Crystal record: YLaSi2 (Pmc21)

YLaSi2 was derived from CaLaSi2 (Pmc21) by replacing Ca by Y.

The DFT code relaxed the cell in r2SCAN, with the DFT code's soft PAW datasets, plane waves to 500 eV, Gaussian smearing of 0.1 eV. A copy was also relaxed with PBEsol and the machine-learned potential MACE-MPA-0.

Computing times, on virtual CPUs of a shared Intel Xeon server
Method | k-points | One run
r2SCAN | 9×6×4 | 2.2 min on 1 CPU
PBEsol | 9×6×4 | 68 s on 1 CPU
r2SCAN+SOC | 9×6×4 | 2.6 min on 12 CPUs
HSE06 | 7×5×3 | 2.8 min on 2 CPUs
MACE-MPA-0 | n/a | under 1 s on 1 CPU
One run is the wall time to compute the 8-atom cell from scratch, at fixed geometry with those k-points, plus any analysis of its bands, orbitals and charges, which differs between methods.

The resistivity is only the part that phonons cause in a perfect, ordered crystal, by the Boltzmann equation with harmonic phonons and no thermal expansion. In tests, half of 74 compounds measured 1.1 to 2 times r2SCAN's value, or 1.2 to 2.1 times PBEsol's, in part from their defects. A quarter measured more, carbides often several times as much, and a few about a third less than was computed. The mean over directions is the inverse of the mean conductivity, and is near a polycrystal's value. The density of states is a broadened average over interpolated bands, and can be 20% or more from the value at the Fermi level itself. A review of the runs doubts the density of states from HSE06, as the k-mesh, or the interpolation on it, may be too coarse.

The crystal is orthorhombic, Pmc21 (No. 26), with a = 3.931 Å, b = 5.913 Å, c = 8.225 Å. Its sites are Si 2a (0, 0.640, 0.146), 2b (1/2, 0.119, 0.716); Y 2a (0, 0.134, 0.999); La 2b (1/2, 0.366, 0.359).

At 0 K, r2SCAN finds no imaginary vibration in a supercell of 96 atoms.

Property | r2SCAN | PBEsol | MACE-MPA-0
Formation energy (eV/atom) | −0.823 | −0.819 | −0.774
Volume per atom (Å³) | 23.90 | 23.03 | 23.65
Resistivity from phonons at 300 K (mean over directions), in μΩ cm | 48.4 | 43.1 | n/a
Bulk modulus (GPa) | n/a | 84 | 71
Density of states at E_F (states/eV per atom) | 0.61 | 0.67 | n/a
Shear modulus (GPa) | n/a | 54 | 47

It has no band gap in r2SCAN, and the states at the Fermi level are mainly Y d and La d. It has none in HSE06 either.